Relaxed structures: Mg3Y3AgCuZn

In Mg3Y3AgCuZn, every Mg atom was replaced by Li, Al or Cd. Each began in the structure of Mg3Y3AgCuZn, and the atoms and the lattice relaxed within its symmetry.

Mg3Y3AgCuZn (P-6), relaxed in PBEsol (GPAW):
{"group": "P-6", "cell": {"a": 7.422, "c": 4.112}, "sites": [["Ag", "1d", "1/3", "2/3", 0.5], ["Cu", "1a", 0, 0, 0], ["Mg", "3k", 0.2408, 0.0008, 0.5], ["Y", "3j", 0.4107, 0.406, 0], ["Zn", "1f", "2/3", "1/3", 0.5]]}

Li3Y3AgCuZn (P-6), relaxed in PBEsol (GPAW):
{"group": "P-6", "cell": {"a": 7.092, "c": 4.273}, "sites": [["Ag", "1d", "1/3", "2/3", 0.5], ["Cu", "1a", 0, 0, 0], ["Li", "3k", 0.0011, 0.2321, 0.5], ["Y", "3j", 0.4136, 0.4072, 0], ["Zn", "1f", "2/3", "1/3", 0.5]]}

Al3Y3AgCuZn (P-6), relaxed in PBEsol (GPAW):
{"group": "P-6", "cell": {"a": 7.075, "c": 4.073}, "sites": [["Ag", "1d", "1/3", "2/3", 0.5], ["Al", "3k", 0.2323, 0.0005, 0.5], ["Cu", "1a", 0, 0, 0], ["Y", "3j", 0.4085, 0.405, 0], ["Zn", "1f", "2/3", "1/3", 0.5]]}

Cd3Y3AgCuZn (P-6), relaxed in PBEsol (GPAW):
{"group": "P-6", "cell": {"a": 7.442, "c": 3.945}, "sites": [["Ag", "1d", "1/3", "2/3", 0.5], ["Cd", "3k", 0.2486, 0.0039, 0.5], ["Cu", "1a", 0, 0, 0], ["Y", "3j", 0.4069, 0.4045, 0], ["Zn", "1f", "2/3", "1/3", 0.5]]}

Al3Y3AgCuZn (P-6), held on the lattice of Mg3Y3AgCuZn, relaxed in r2SCAN (VASP):
{"group": "P-6", "cell": {"a": 7.498, "c": 4.159}, "sites": [["Ag", "1d", "1/3", "2/3", 0.5], ["Al", "3k", 0.0015, 0.2245, 0.5], ["Cu", "1a", 0, 0, 0], ["Y", "3j", 0.4048, 0.4013, 0], ["Zn", "1f", "2/3", "1/3", 0.5]]}

Al3Y3AgCuZn (P-6), held on the lattice of Mg3Y3AgCuZn, relaxed in PBEsol (GPAW):
{"group": "P-6", "cell": {"a": 7.423, "c": 4.111}, "sites": [["Ag", "1d", "1/3", "2/3", 0.5], ["Al", "3k", 0.0016, 0.2299, 0.5], ["Cu", "1a", 0, 0, 0], ["Y", "3j", 0.4055, 0.4026, 0], ["Zn", "1f", "2/3", "1/3", 0.5]]}
